Computed properties of Lu2ScCo3C6 (C2)

Lu2ScCo3C6 was modelled from ScCoC2 (Amm2) by replacing 66.7% of the Sc by Lu in an ordered pattern.

We optimised the atoms and lattice with plane-wave r2SCAN, keeping the symmetry. For comparison we relaxed it with PBEsol and the machine-learned potential MACE-MPA-0.

Computing times, on virtual CPUs of a shared AMD EPYC server
Method | k-points | One run
r2SCAN | 7×7×6 | 2.4 min on 1 CPU
PBEsol | 7×7×6 | 1.7 min on 1 CPU
r2SCAN+rVV10 | 7×7×6 | 86 s on 1 CPU
MACE-MPA-0 | n/a | under 1 s on 1 CPU
One run is the wall time to compute the 12-atom cell from scratch, at fixed geometry with those k-points, plus any analysis of its bands, orbitals and charges, which differs between methods.

The properties listed below are for a state with no moment on Co. The formation energy's elemental references include diamond-cubic C. The density of states is a broadened average over interpolated bands, and can be 20% or more from the value at the Fermi level itself.

{"space_group": "C2 (No. 5)", "abc_angstrom": [8.089, 5.874, 5.574], "angles": [90, 94, 90], "sites": [["C", "4c", 0.0504, 0.4739, 0.6049], ["C", "4c", 0.3865, 0.472, 0.2676], ["C", "4c", 0.2822, 0.473, 0.063], ["Lu", "4c", 0.1676, 0.1663, 0.3329], ["Sc", "2a", 0, 0.665, 0], ["Co", "2b", 0, 0.7826, 0.5], ["Co", "4c", 0.3351, 0.7846, 0.1638]]}

At 0 K, r2SCAN finds no imaginary vibration at the zone centre. Its r2SCAN energy of mixing from ScCoC2 and LuCoC2 in the Amm2 structure is +6 meV/atom.

Property | Method and value
Formation energy (eV/atom) | r2SCAN gives −0.430, PBEsol gives −0.405, MACE-MPA-0 gives −0.406
Volume per atom (Å³) | r2SCAN gives 11.01, PBEsol gives 10.78, MACE-MPA-0 gives 11.21
Bulk modulus (GPa) | PBEsol gives 193, MACE-MPA-0 gives 190
Density of states within 0.4 eV of E_F (states/eV per atom) | r2SCAN gives 0.40, PBEsol gives 0.43

It has no band gap in r2SCAN.